Relaxed structures from a DFT study of Ge on Ca's site in CaF2 (Fm-3m)

They can include metastable forms and reference structures, such as a clean host or a free molecule. Learned potentials proposed many of the starting structures, and made any amorphous part.

A periodic cell (Ca19F40Ge, charge -3, net moment 1 μB), relaxed in HSE06:
60
Lattice="-2.7192 5.4383 8.1575 8.1575 5.4383 2.7192 -8.1575 5.4383 -2.7192" pbc="T T T"
F -6.648 6.916 -1.231
Ca -2.677 2.67 -0.122
Ca -5.441 5.439 -0.025
Ca -2.715 8.212 0.076
F -1.305 6.68 1.206
F -4.037 4.049 1.287
F -1.305 4.062 1.305
F -4.1 6.761 1.292
F -4.298 9.557 1.327
F 1.36 4.1 1.41
F 4.02 4.101 1.373
F -6.754 6.815 1.427
F 1.287 6.782 1.396
F 3.871 6.785 1.412
F 1.539 9.351 1.555
F -2.274 8.591 2.301
Ca -2.649 5.417 2.608
Ca 0.049 2.707 2.736
Ge 7.147 5.411 2.723
Ca 2.654 5.463 2.743
Ca -0.07 8.193 2.696
Ca -2.694 10.785 2.668
Ca -5.354 8.141 2.79
F -3.966 6.655 3.926
F -9.387 9.414 3.949
F -1.345 4.059 4.006
F -1.303 6.711 4.015
F -3.997 12.219 4.049
F 1.296 4.086 4.13
F 1.343 6.842 4.11
F 4.035 6.795 4.083
F -6.729 9.546 4.09
F -4.033 9.571 4.084
F -1.281 12.206 4.15
F 1.41 9.552 4.163
F 6.661 6.985 4.304
F -1.242 9.562 4.267
Ca -2.728 8.111 5.396
Ca 2.777 8.162 5.439
Ca -2.655 13.59 5.407
Ca -0.01 5.447 5.476
Ca -5.336 10.859 5.471
Ca 0.067 10.886 5.505
F -4.968 7.73 5.828
F -1.149 7.008 6.612
F 4.16 9.484 6.684
F 1.481 6.783 6.821
F 1.455 9.518 6.842
F -6.728 9.603 6.796
F -3.882 9.609 6.841
F -3.981 12.214 6.75
F -1.296 12.242 6.84
F 1.364 12.242 6.797
F -6.694 12.256 6.786
F -1.228 9.586 6.899
Ca 0.035 8.134 8.178
Ca -2.632 10.88 8.151
Ca 2.732 10.976 8.208
Ca 0.015 13.661 8.176
F 3.926 9.308 9.257

A periodic cell (Ca19F40Ge, charge -4), relaxed in HSE06:
60
Lattice="-2.7192 5.4383 8.1575 8.1575 5.4383 2.7192 -8.1575 5.4383 -2.7192" pbc="T T T"
F -6.566 6.959 -1.175
Ca -2.672 2.585 -0.123
Ca -5.409 5.439 -0.016
Ca -2.722 8.315 0.085
F -1.332 6.711 1.169
F -4.033 4.044 1.273
F -1.312 4.093 1.29
F -4.101 6.766 1.301
F 1.331 4.108 1.418
F 3.945 4.091 1.367
F 1.241 6.773 1.414
F 3.801 6.814 1.391
F -4.376 9.532 1.362
F -6.743 6.821 1.454
F 1.621 9.304 1.611
F -2.321 8.575 2.329
Ca -2.653 5.419 2.589
Ca -2.709 10.781 2.576
Ca 0.053 2.699 2.736
Ge 7.066 5.412 2.734
Ca 2.647 5.47 2.745
Ca -0.096 8.231 2.661
Ca -5.349 8.116 2.828
F -3.964 6.632 3.944
F -9.315 9.373 3.881
F -1.348 4.061 3.977
F -1.305 6.7 3.978
F -3.98 12.215 4.029
F 1.266 4.094 4.124
F 3.966 6.81 4.096
F 1.318 6.864 4.107
F -6.703 9.551 4.083
F -4.015 9.568 4.087
F 1.423 9.577 4.186
F -1.252 12.206 4.187
F -1.23 9.538 4.284
F 6.61 7.059 4.38
Ca 0.001 5.455 5.45
Ca -2.739 8.079 5.404
Ca 2.769 8.174 5.448
Ca -2.648 13.587 5.393
Ca -5.306 10.853 5.469
Ca 0.069 10.88 5.518
F -5.01 7.751 5.798
F -1.071 7.061 6.545
F 4.186 9.465 6.643
F -3.931 12.163 6.711
F 1.508 6.773 6.826
F -6.695 9.619 6.79
F -3.851 9.57 6.832
F 1.364 12.229 6.812
F -6.643 12.269 6.787
F 1.472 9.514 6.865
F -1.207 9.601 6.925
F -1.282 12.239 6.868
Ca 0.044 8.124 8.175
Ca -2.644 10.879 8.152
Ca 0.021 13.68 8.163
Ca 2.726 10.978 8.319
F 3.881 9.224 9.185

A periodic cell (Ca19F40Ge, charge +2), relaxed in DD-RSH-CAM:
60
Lattice="-2.7192 5.4383 8.1575 8.1575 5.4383 2.7192 -8.1575 5.4383 -2.7192" pbc="T T T"
F -4.251 4.084 -1.351
F -4.024 6.791 -1.339
F -6.564 7.166 -1.113
Ca -2.824 2.848 -0.067
Ca -0.029 5.496 0.021
Ge -0.032 10.417 0.024
Ca -5.462 5.556 0.058
Ca -2.797 8.053 0.052
F -0.957 9.183 0.993
F 1.213 10.084 1.221
F -1.387 3.875 1.435
F -4.131 4.135 1.423
F 1.386 4.323 1.363
F -4.122 6.819 1.386
F 3.966 6.791 1.381
F 1.278 7.023 1.356
F -3.953 9.524 1.388
F -1.421 6.667 1.504
F -6.866 6.791 1.465
Ca -5.468 8.131 2.74
Ca 0.102 2.801 2.783
Ca -2.759 5.373 2.802
Ca 2.795 5.465 2.751
Ca -2.864 10.89 2.794
Ca -0.059 8.025 2.858
F 7.228 6.155 3.67
F -1.462 9.518 3.941
F -1.427 12.26 3.872
F -4.07 6.791 4.015
F 1.303 9.478 3.993
F 1.442 4.108 4.103
F 1.422 6.774 4.105
F 4.218 6.855 4.103
F -6.986 9.524 4.092
F -4.22 9.546 4.096
F -4.198 12.212 4.095
F -1.315 4.079 4.261
F -1.351 6.822 4.327
Ca -2.718 13.461 5.343
Ca 0.087 5.453 5.404
Ca -2.88 8.241 5.416
Ca -0.018 10.81 5.398
Ca -5.573 10.903 5.448
Ca 2.69 8.217 5.459
F -4.37 7.167 6.594
F -1.356 12.104 6.695
F 1.163 6.855 6.816
F -1.39 9.311 6.764
F 1.355 9.574 6.778
F -4.165 9.762 6.837
F 1.345 12.257 6.814
F -4.056 12.462 6.845
F 4.077 9.477 6.928
F -1.835 14.61 7.221
F -1.847 6.146 7.251
Ca 2.685 10.995 8.142
Ca 0.018 13.489 8.148
Ca 0.046 8.287 8.266
F 1.472 9.523 9.55
F 4.158 10.086 9.707

A periodic cell (Ca19F40Ge, charge +1, net moment 1 μB), relaxed in DD-RSH-CAM:
60
Lattice="-2.7192 5.4383 8.1575 8.1575 5.4383 2.7192 -8.1575 5.4383 -2.7192" pbc="T T T"
F -7.036 6.588 -1.561
F -4.193 6.797 -1.357
F -4.069 4.065 -1.341
Ca -5.397 5.405 0.041
Ca 0.001 5.439 0.005
Ca -2.745 8.138 -0.047
Ca -2.712 2.724 0.065
F -1.127 9.771 1.13
F 1.343 3.982 1.349
F -6.79 6.822 1.258
F 1.399 9.544 1.3
F -4.064 4.08 1.361
F -1.353 4.202 1.414
F -4.075 6.786 1.397
F 1.415 6.767 1.368
F -1.342 6.929 1.359
F -3.981 9.5 1.36
Ca 2.749 5.415 2.728
Ca -5.429 8.159 2.718
Ca 0.038 8.172 2.707
Ca -2.729 10.928 2.713
Ca -0.062 2.775 2.783
Ca -2.722 5.478 2.755
F -1.368 9.521 3.978
F 1.398 4.105 4.088
F -1.337 6.818 4.095
F 1.355 6.816 4.059
F 4.035 6.789 4.067
F -6.909 9.5 4.077
F -4.116 9.521 4.087
F 1.364 9.528 4.053
F -4.104 12.226 4.078
F -1.374 12.235 4.141
F -1.351 4.091 4.2
F -4.074 6.812 4.182
F 6.68 6.983 4.247
F -9.766 9.737 4.274
Ca 0.049 5.488 5.407
Ca -2.691 8.183 5.407
Ca 2.723 8.158 5.424
Ca -5.472 10.836 5.433
Ge -10.712 10.882 5.434
Ca 0.01 10.905 5.405
Ca -2.792 13.549 5.418
F 4.09 9.517 6.742
F -1.344 6.769 6.847
F 1.36 6.801 6.793
F -4.063 9.384 6.816
F -1.348 9.55 6.75
F 1.357 9.516 6.774
F -4.127 12.112 6.803
F 1.368 12.219 6.759
F -1.367 12.332 6.827
F -3.84 6.531 7.042
Ca 0.026 8.197 8.113
Ca 2.736 10.813 8.143
Ca 0.074 13.534 8.196
F 3.942 9.33 9.378
F 1.311 9.519 9.499
F 1.478 12.225 9.503

A periodic cell (Ca19F40Ge), relaxed in DD-RSH-CAM:
60
Lattice="-2.7192 5.4383 8.1575 8.1575 5.4383 2.7192 -8.1575 5.4383 -2.7192" pbc="T T T"
F -4.089 4.079 -1.359
F -4.091 6.798 -1.358
F -6.803 6.808 -1.349
Ca -2.736 2.723 0
Ca -5.454 5.438 0
Ca -0.012 5.438 -0.001
Ca -2.736 8.155 0
F -4.093 4.079 1.361
F -1.375 4.079 1.358
F 1.347 4.081 1.359
F 4.068 4.08 1.36
F -6.812 6.799 1.362
F -4.092 6.799 1.361
F -1.374 6.798 1.359
F 1.347 6.795 1.359
F 4.069 6.798 1.36
F -4.089 9.518 1.361
F -1.374 9.518 1.358
F 1.358 9.505 1.372
Ca -0.01 2.721 2.719
Ca -2.734 5.439 2.721
Ca 2.706 5.439 2.72
Ge 8.12 5.443 2.718
Ca -5.453 8.158 2.719
Ca -0.01 8.158 2.719
Ca -2.735 10.877 2.722
F -1.372 4.08 4.075
F 1.349 4.079 4.078
F -4.094 6.8 4.081
F -1.371 6.798 4.077
F 1.35 6.799 4.078
F 4.07 6.799 4.08
F 6.786 6.797 4.076
F -9.52 9.507 4.066
F -6.809 9.517 4.078
F -4.093 9.518 4.079
F -1.374 9.517 4.076
F 1.345 9.518 4.083
F -4.094 12.236 4.079
F -1.374 12.238 4.076
Ca -0.012 5.438 5.438
Ca -2.73 8.158 5.437
Ca 2.705 8.158 5.438
Ca -5.453 10.877 5.438
Ca -0.015 10.877 5.437
Ca -2.731 13.597 5.438
F -4.091 6.795 6.801
F -1.366 6.806 6.788
F 1.347 6.799 6.797
F -4.093 9.515 6.796
F -1.373 9.518 6.797
F 1.345 9.518 6.8
F 4.063 9.517 6.799
F -4.094 12.238 6.797
F -1.374 12.235 6.797
F 1.345 12.236 6.799
Ca -0.016 8.156 8.158
Ca 2.702 10.877 8.154
Ca -0.015 13.598 8.158
F 4.064 9.52 9.517

A periodic cell (Ca19F40Ge, charge -1, net moment 1 μB), relaxed in DD-RSH-CAM:
60
Lattice="-2.7192 5.4383 8.1575 8.1575 5.4383 2.7192 -8.1575 5.4383 -2.7192" pbc="T T T"
F -6.649 6.932 -1.302
Ca -2.748 2.724 -0.055
Ca -2.745 8.125 -0.057
Ca -5.408 5.427 0.028
Ca -0.003 5.426 -0.001
Ge -0.004 10.857 0.831
F -4.087 4.066 1.332
F -1.371 4.089 1.338
F -4.087 6.786 1.331
F -1.372 6.766 1.339
F 1.317 4.091 1.373
F 4.005 4.074 1.365
F -6.787 6.793 1.38
F 1.318 6.764 1.375
F 4.004 6.774 1.364
F -1.512 9.366 1.413
F 1.491 9.365 1.407
F -4.126 9.512 1.36
Ca -2.716 5.424 2.688
Ca 2.681 5.424 2.717
Ca -5.428 8.146 2.722
Ca -0.016 2.751 2.76
Ca -0.017 8.093 2.764
Ca -2.757 10.865 2.769
F -9.336 9.335 3.932
F -1.376 4.084 4.031
F -4.067 6.775 4.013
F -1.377 6.763 4.033
F 1.34 4.065 4.093
F 1.337 6.782 4.095
F 4.021 6.775 4.079
F 6.628 6.93 4.143
F -6.719 9.506 4.084
F -4.057 9.501 4.08
F -1.359 9.491 4.103
F 1.369 9.492 4.094
F -4.058 12.226 4.08
F -1.359 12.233 4.108
Ca 2.729 8.142 5.441
Ca -5.406 10.863 5.441
Ca -0.005 10.863 5.431
Ca -0.021 5.423 5.476
Ca -2.718 8.11 5.471
Ca -2.716 13.615 5.47
F -4.262 6.948 6.64
F -1.179 6.952 6.652
F 4.091 9.512 6.732
F 1.437 6.783 6.804
F -6.776 9.52 6.778
F -4.061 9.542 6.797
F -1.353 9.547 6.81
F 1.374 9.51 6.783
F -6.766 12.205 6.777
F -4.058 12.184 6.796
F -1.351 12.177 6.812
F 1.375 12.217 6.785
Ca 0.021 8.177 8.113
Ca 0.021 13.55 8.111
Ca 2.739 10.864 8.17
F 3.896 9.339 9.357

A periodic cell (Ca19F40Ge, charge -2), relaxed in DD-RSH-CAM:
60
Lattice="-2.7192 5.4383 8.1575 8.1575 5.4383 2.7192 -8.1575 5.4383 -2.7192" pbc="T T T"
F -6.738 6.848 -1.252
F -4.063 6.766 -1.335
Ca -2.736 2.687 0.024
Ca -5.455 5.422 0.015
Ca -0.036 5.436 0.049
Ca -2.727 8.162 -0.001
F -4.12 4.044 1.332
F -1.4 6.723 1.306
F -1.403 4.106 1.356
F 1.298 4.051 1.422
F 3.983 4.06 1.37
F 1.312 6.738 1.369
F -6.808 6.796 1.423
F -4.116 6.782 1.365
F 4.036 6.772 1.379
F -4.215 9.512 1.351
F -1.662 9.23 1.641
F 1.563 9.325 1.567
Ca -2.769 5.41 2.687
Ca 2.663 5.402 2.714
Ca -2.72 10.864 2.707
Ca -0.036 2.709 2.767
Ca -5.457 8.153 2.751
Ca -0.045 8.178 2.779
F -1.472 6.715 3.942
F 1.364 6.755 4.03
F -9.448 9.463 4.017
F -1.403 4.071 4.072
F 1.283 4.082 4.14
F -4.123 6.77 4.077
F 3.998 6.77 4.082
F -6.78 9.474 4.116
F -4.063 9.479 4.096
F -4.033 12.214 4.077
F -1.398 9.611 4.153
F 1.354 9.552 4.153
F -1.334 12.236 4.173
F 6.617 6.987 4.271
Ca -2.732 13.581 5.442
Ca -0.03 5.564 5.461
Ca -2.572 8.136 5.468
Ca 2.623 8.119 5.458
Ca -5.382 10.812 5.476
Ca -0.022 10.818 5.505
F -0.289 7.831 5.765
F -4.164 6.833 6.746
F 4.061 9.49 6.703
F -6.717 9.501 6.806
F -4.043 9.466 6.816
F -4.064 12.158 6.796
F 1.334 12.219 6.835
F -1.37 12.259 6.841
F 1.518 6.671 6.898
F 1.404 9.54 6.873
F -1.413 9.64 6.946
Ge -2.419 5.742 7.864
Ca -0.014 8.116 8.059
Ca 2.713 10.856 8.174
Ca -0.021 13.586 8.191
F 3.891 9.326 9.301

A periodic cell (Ca19F40Ge, charge -3, net moment 1 μB), relaxed in DD-RSH-CAM:
60
Lattice="-2.7192 5.4383 8.1575 8.1575 5.4383 2.7192 -8.1575 5.4383 -2.7192" pbc="T T T"
F -6.613 6.942 -1.2
Ca -2.688 2.677 -0.125
Ca -5.434 5.436 -0.017
Ca -2.72 8.207 0.08
F -1.322 6.675 1.206
F -4.038 4.05 1.283
F -1.318 4.063 1.302
F -4.1 6.765 1.289
F -4.308 9.551 1.331
F 1.348 4.106 1.413
F 4.014 4.1 1.377
F -6.759 6.816 1.442
F 1.274 6.771 1.4
F 3.868 6.787 1.407
F 1.578 9.313 1.593
F -2.256 8.613 2.282
Ca -2.658 5.416 2.612
Ca 0.041 2.707 2.733
Ge 7.156 5.418 2.719
Ca 2.655 5.464 2.739
Ca -0.076 8.184 2.704
Ca -2.708 10.781 2.676
Ca -5.359 8.144 2.787
F -3.981 6.661 3.914
F -9.347 9.387 3.917
F -1.352 4.059 3.996
F -1.311 6.707 4.001
F -3.994 12.217 4.045
F 1.287 4.087 4.123
F 1.336 6.84 4.106
F 4.027 6.793 4.085
F -6.719 9.545 4.086
F -4.034 9.563 4.082
F 1.411 9.559 4.178
F -1.282 12.212 4.16
F 6.646 6.987 4.315
F -1.25 9.557 4.276
Ca -2.736 8.116 5.386
Ca 2.769 8.16 5.435
Ca -2.661 13.588 5.407
Ca -0.002 5.455 5.464
Ca -5.334 10.861 5.463
Ca 0.057 10.882 5.511
F -4.95 7.705 5.846
F -1.114 7.042 6.575
F 4.155 9.479 6.676
F -3.979 12.213 6.745
F 1.492 6.785 6.823
F -6.712 9.604 6.791
F -3.889 9.61 6.831
F 1.367 12.242 6.803
F -6.68 12.258 6.786
F 1.457 9.524 6.851
F -1.229 9.595 6.913
F -1.296 12.241 6.851
Ca 0.039 8.144 8.178
Ca -2.643 10.878 8.151
Ca 2.727 10.974 8.205
Ca 0.022 13.655 8.179
F 3.919 9.304 9.25

A periodic cell (Ca19F40Ge, charge -4), relaxed in DD-RSH-CAM:
60
Lattice="-2.7192 5.4383 8.1575 8.1575 5.4383 2.7192 -8.1575 5.4383 -2.7192" pbc="T T T"
F -6.516 6.999 -1.128
Ca -2.687 2.606 -0.119
Ca -5.406 5.434 -0.004
Ca -2.748 8.299 0.087
F -1.353 6.711 1.157
F -4.038 4.047 1.271
F -1.324 4.102 1.279
F -4.108 6.765 1.304
F 1.315 4.112 1.421
F 3.932 4.094 1.371
F 1.221 6.75 1.427
F 3.798 6.812 1.392
F -4.382 9.532 1.365
F -6.752 6.824 1.469
F 1.675 9.245 1.667
F -2.306 8.598 2.316
Ca -2.658 5.417 2.588
Ca -2.738 10.787 2.584
Ca 0.043 2.702 2.738
Ge 7.088 5.434 2.721
Ca 2.636 5.467 2.741
Ca -0.097 8.212 2.672
Ca -5.36 8.114 2.822
F -9.267 9.336 3.836
F -3.969 6.644 3.933
F -1.356 4.062 3.964
F -1.311 6.691 3.959
F -3.982 12.212 4.02
F 1.258 4.103 4.114
F 3.946 6.809 4.092
F 1.315 6.864 4.113
F -6.69 9.549 4.083
F -4.02 9.559 4.083
F 1.429 9.592 4.213
F -1.254 12.21 4.203
F -1.227 9.53 4.294
F 6.579 7.074 4.4
Ca 0.006 5.459 5.437
Ca -2.742 8.091 5.388
Ca 2.764 8.174 5.449
Ca -2.654 13.586 5.391
Ca -5.304 10.854 5.464
Ca 0.061 10.884 5.526
F -4.995 7.724 5.818
F -1.022 7.114 6.489
F 4.188 9.462 6.63
F -3.908 12.143 6.688
F 1.519 6.77 6.828
F -6.683 9.622 6.785
F -3.849 9.569 6.82
F 1.369 12.225 6.819
F -6.63 12.268 6.783
F 1.472 9.515 6.872
F -1.197 9.626 6.947
F -1.276 12.236 6.885
Ca 0.046 8.136 8.173
Ca -2.653 10.879 8.152
Ca 0.03 13.67 8.16
Ca 2.708 10.97 8.31
F 3.853 9.203 9.173

A periodic cell (Ca19F40Ge, charge +1, atomic moments summing to 0.9 μB), relaxed in r2SCAN:
60
Lattice="-2.7192 5.4383 8.1575 8.1575 5.4383 2.7192 -8.1575 5.4383 -2.7192" pbc="T T T"
F -6.983 6.637 -1.513
F -4.167 6.804 -1.355
F -4.082 4.071 -1.344
Ca -5.412 5.42 0.029
Ca 0.003 5.439 0.004
Ca -2.732 8.145 -0.036
Ca -2.714 2.724 0.053
F -1.172 9.734 1.164
F -6.789 6.82 1.282
F 1.357 9.56 1.29
F 1.352 4.004 1.355
F -4.071 4.081 1.365
F -1.356 4.16 1.397
F -4.07 6.79 1.385
F 1.399 6.782 1.364
F -1.35 6.902 1.365
F -3.996 9.501 1.365
Ca 2.746 5.426 2.721
Ca -5.43 8.158 2.719
Ca 0.032 8.161 2.711
Ca -2.724 10.919 2.713
Ca -0.042 2.755 2.755
Ca -2.718 5.462 2.75
F -1.369 9.512 3.99
F 1.389 4.097 4.083
F -1.342 6.811 4.097
F 1.357 6.808 4.066
F 4.055 6.792 4.072
F -6.884 9.5 4.076
F -4.101 9.526 4.083
F 1.36 9.528 4.052
F -4.102 12.23 4.079
F -1.371 12.236 4.113
F -1.351 4.08 4.172
F -4.077 6.814 4.168
F 6.761 6.888 4.153
F -9.713 9.687 4.229
Ca 0.03 5.466 5.417
Ca -2.696 8.181 5.417
Ca 2.718 8.159 5.431
Ge -10.764 10.883 5.434
Ca -5.467 10.852 5.438
Ca 0.004 10.895 5.41
Ca -2.772 13.567 5.431
F 1.343 6.796 6.798
F -4.075 9.41 6.807
F -1.353 9.537 6.763
F 1.356 9.515 6.781
F 4.087 9.519 6.769
F -4.113 12.151 6.803
F 1.369 12.22 6.771
F -1.361 12.312 6.811
F -1.386 6.755 6.857
F -3.891 6.57 7.007
Ca 0.013 8.188 8.128
Ca 2.73 10.828 8.15
Ca 0.047 13.55 8.182
F 4.023 9.422 9.459
F 1.332 9.518 9.505
F 1.458 12.238 9.504

A periodic cell (Ca19F40Ge, charge +1, atomic moments summing to 0.9 μB), relaxed in r2SCAN:
60
Lattice="-2.7192 5.4383 8.1575 8.1575 5.4383 2.7192 -8.1575 5.4383 -2.7192" pbc="T T T"
F -4.06 6.804 -1.351
F -4.15 4.071 -1.348
F -6.751 6.824 -1.322
Ca -2.725 2.724 -0.024
Ca 0.002 5.442 0.002
Ca -5.421 5.471 0.021
Ca -2.728 8.136 0.023
Ge -0.003 10.783 0.001
F 1.212 9.694 1.207
F -1.282 9.543 1.295
F -1.352 4.008 1.372
F -4.073 4.083 1.382
F 1.389 4.122 1.356
F -6.796 6.795 1.381
F -4.072 6.801 1.369
F -1.363 6.785 1.395
F 1.356 6.878 1.357
F -4.047 9.512 1.365
Ca 0.048 2.719 2.711
Ca -2.716 5.418 2.744
Ca 2.745 5.447 2.723
Ca -5.44 8.159 2.721
Ca -2.727 10.863 2.719
Ca -0.016 8.129 2.754
F 6.981 6.624 3.896
F 1.363 9.505 4.006
F -1.363 12.235 3.998
F -1.339 4.059 4.103
F 1.376 4.079 4.077
F -4.077 6.801 4.057
F 1.381 6.787 4.083
F 4.151 6.807 4.083
F -9.595 9.536 4.145
F -6.828 9.515 4.077
F -4.094 9.518 4.085
F -1.385 9.505 4.055
F -4.102 12.223 4.076
F -1.352 6.797 4.161
Ca 0.003 5.42 5.439
Ca -2.761 8.152 5.449
Ca 2.72 8.163 5.44
Ca -5.466 10.89 5.44
Ca 0.001 10.854 5.417
Ca -2.707 13.565 5.405
F -4.122 6.825 6.763
F 1.286 6.808 6.794
F -1.371 9.451 6.785
F 1.355 9.521 6.776
F -4.108 9.56 6.802
F -1.354 12.222 6.762
F 1.353 12.239 6.79
F -4.072 12.314 6.805
F 4.078 9.505 6.869
F -1.538 6.628 6.981
Ca 2.707 10.91 8.134
Ca 0.011 13.576 8.136
Ca 0.003 8.169 8.182
F 1.435 9.511 9.508
F 1.34 12.238 9.509
F 4.226 9.696 9.674

A periodic cell (Ca19F40Ge, charge +1, atomic moments summing to 0.9 μB), relaxed in r2SCAN:
60
Lattice="-2.7192 5.4383 8.1575 8.1575 5.4383 2.7192 -8.1575 5.4383 -2.7192" pbc="T T T"
F -6.968 6.609 -1.546
F -4.068 4.073 -1.345
F -4.162 6.8 -1.345
Ca -2.732 2.739 0.026
Ca -5.447 5.401 0.006
Ca -0.005 5.436 -0.003
Ca -2.749 8.124 -0.012
F -1.188 9.669 1.209
F 1.363 3.997 1.35
F -6.797 6.803 1.285
F -4.076 4.077 1.378
F -1.363 4.078 1.394
F 1.39 6.745 1.358
F -4.082 6.784 1.384
F -1.354 6.857 1.36
F -4.003 9.504 1.365
F 1.379 9.464 1.395
Ca -0.006 2.732 2.735
Ca 2.746 5.415 2.718
Ge 8.059 5.438 2.72
Ca -2.721 5.451 2.742
Ca 0.043 8.14 2.724
Ca -5.445 8.156 2.718
Ca -2.74 10.895 2.741
F 6.838 6.735 4.014
F -1.364 9.514 4
F 1.38 4.084 4.076
F -1.341 6.799 4.055
F 1.378 6.794 4.076
F 4.1 6.798 4.084
F -6.869 9.504 4.077
F -4.103 9.524 4.079
F 1.357 9.509 4.1
F -4.08 12.243 4.09
F -1.377 12.255 4.058
F -1.353 4.074 4.154
F -4.085 6.807 4.15
F -9.686 9.701 4.259
Ca 0.006 5.465 5.444
Ca -2.686 8.178 5.409
Ca 2.722 8.154 5.444
Ca -5.463 10.868 5.439
Ca -0.003 10.896 5.413
Ca -2.745 13.599 5.447
F -1.349 6.846 6.751
F 1.369 6.8 6.799
F -4.08 9.45 6.802
F 1.35 9.515 6.788
F 4.074 9.517 6.823
F -1.363 9.568 6.765
F -4.112 12.237 6.796
F 1.352 12.233 6.778
F -1.368 12.318 6.79
F -3.91 6.646 6.953
Ca -0.01 8.155 8.116
Ca 2.693 10.859 8.132
Ca 0.005 13.594 8.184
F 1.376 9.502 9.503
F 1.434 12.241 9.51
F 4.104 9.582 9.588

A periodic cell (Ca19F40Ge, charge -1, atomic moments summing to 0.5 μB), relaxed in r2SCAN:
60
Lattice="-2.7192 5.4383 8.1575 8.1575 5.4383 2.7192 -8.1575 5.4383 -2.7192" pbc="T T T"
F -6.702 6.918 -1.235
Ca -2.746 2.74 -0.02
Ca -5.475 5.436 -0.042
Ca -2.747 8.131 -0.024
F -4.089 4.076 1.332
F -1.366 4.097 1.317
F -4.09 6.796 1.334
F -1.367 6.768 1.316
F 1.353 4.118 1.355
F -6.795 6.793 1.414
F 1.354 6.751 1.353
F -4.098 9.503 1.358
F -1.406 9.36 1.491
F 1.456 9.39 1.485
Ca 0.048 2.746 2.729
Ca -2.717 5.435 2.68
Ca 2.736 5.436 2.709
Ge 7.375 5.434 2.698
Ca 0.05 8.122 2.725
Ca -5.437 8.157 2.723
Ca -2.731 10.868 2.716
F -9.41 9.392 3.93
F -1.362 4.085 4.01
F -4.08 6.784 4.032
F -1.361 6.788 4.008
F 1.373 4.088 4.088
F 1.371 6.785 4.086
F 4.063 6.806 4.079
F -6.748 9.522 4.08
F -4.053 9.516 4.064
F -1.329 9.528 4.09
F 1.361 9.518 4.129
F -4.054 12.229 4.059
F -1.334 12.213 4.089
F 6.754 6.941 4.206
Ca -2.666 8.171 5.398
Ca 2.717 8.155 5.44
Ca -5.415 10.874 5.428
Ca -2.666 13.574 5.4
Ca -0.023 5.437 5.458
Ca 0.004 10.873 5.454
F -4.12 6.924 6.639
F -1.255 6.917 6.648
F 4.083 9.52 6.747
F 1.409 6.787 6.8
F -6.756 9.528 6.776
F -4.061 9.528 6.776
F -1.361 9.549 6.802
F 1.356 9.509 6.808
F -6.759 12.217 6.773
F -4.06 12.212 6.777
F -1.358 12.197 6.805
F 1.357 12.236 6.809
Ca -0.041 8.113 8.149
Ca -2.72 10.871 8.146
Ca 2.682 10.868 8.129
Ca -0.039 13.635 8.15
F 4.035 9.381 9.354
F 1.33 9.5 9.501
F 1.336 12.247 9.5

A periodic cell (Ca19F40Ge, charge -1, atomic moments summing to 0.5 μB), relaxed in r2SCAN:
60
Lattice="-2.7192 5.4383 8.1575 8.1575 5.4383 2.7192 -8.1575 5.4383 -2.7192" pbc="T T T"
F -6.663 6.825 -1.202
Ge 0 0.751 0.016
Ca -2.739 2.734 -0.009
Ca -5.409 5.402 0.048
Ca 0.005 5.405 0.01
Ca -2.682 8.188 0.011
F -1.35 6.76 1.348
F -4.069 4.059 1.36
F -1.379 4.071 1.359
F 1.345 4.069 1.392
F 4.031 4.092 1.38
F -6.799 6.797 1.407
F -4.066 6.799 1.363
F 1.339 6.767 1.363
F 4.04 6.805 1.37
F -4.14 9.522 1.372
F -1.497 9.417 1.512
F 1.504 9.419 1.511
Ca 2.702 5.45 2.723
Ca -2.714 5.452 2.709
Ca -5.434 8.139 2.733
Ca 0.003 8.193 2.699
Ca -0.016 2.73 2.754
Ca -2.743 10.836 2.761
F -9.373 9.423 3.949
F -1.37 4.094 4.032
F -1.357 6.801 4.046
F 1.349 4.057 4.087
F -4.071 6.795 4.055
F 1.361 6.803 4.087
F 4.052 6.795 4.089
F -6.729 9.525 4.087
F -4.068 9.493 4.1
F -1.344 9.53 4.148
F -4.062 12.242 4.096
F -1.354 12.24 4.13
F 6.66 6.824 4.222
F 1.363 9.522 4.159
Ca 0.032 5.404 5.417
Ca -2.7 8.168 5.432
Ca 2.725 8.149 5.454
Ca -5.413 10.887 5.455
Ca 0 10.889 5.473
Ca -2.713 13.63 5.484
F -4.22 6.831 6.662
F -1.202 6.834 6.667
F 4.081 9.525 6.745
F 1.399 6.794 6.814
F -6.743 9.534 6.8
F -4.062 9.511 6.791
F -1.335 9.51 6.825
F 1.355 9.495 6.822
F -6.76 12.237 6.807
F -4.052 12.201 6.814
F -1.362 12.206 6.833
F 1.358 12.241 6.821
Ca 2.692 10.84 8.137
Ca 0.02 8.169 8.186
Ca -0.029 13.633 8.166
F 3.941 9.419 9.388
